Relaxed structures: Sc4InN5

In Sc4InN5, one N atom in 15 (next to 2 In and 4 Sc) was replaced by C or O. All runs used one cell of 30 atoms, in which the atoms and the lattice relaxed.

O substituting for N (next to 2 In and 4 Sc) in Sc4InN5 (C2/m), 1 in 15, relaxed in PBE (Quantum ESPRESSO):
30
Lattice="-5.3278 -4.834 0.0066 -5.3278 4.834 0.0066 3.8833 0 -6.8561" pbc="T T T"
In -1.497 -0.045 -6.819
In -1.497 3.268 -6.819
N -2.977 -1.629 -6.125
N 2.351 0.017 -6.132
N -2.94 1.611 -6.148
Sc 0.966 -1.601 -5.47
Sc -4.362 -0.01 -5.463
Sc 0.987 1.611 -5.422
N -5.779 -1.62 -4.76
N -0.451 0.008 -4.766
N -5.774 1.611 -4.73
Sc -1.94 -1.612 -4.094
Sc -7.267 0.001 -4.087
Sc -1.932 1.611 -4.094
N -3.392 -3.223 -3.426
N -3.383 0.002 -3.413
N -3.383 3.22 -3.413
Sc 0.498 -0.006 -2.751
Sc -4.845 1.611 -2.788
Sc -4.83 -1.605 -2.744
N -0.98 -1.618 -2.092
N -6.308 0.007 -2.085
N -1 1.611 -2.099
Sc -7.721 -1.59 -1.397
Sc -2.393 -0.021 -1.404
Sc -7.742 1.611 -1.375
N -3.813 -1.586 -0.713
N -9.141 -0.026 -0.706
O -3.777 1.611 -0.738
In -5.324 -3.223 0.003
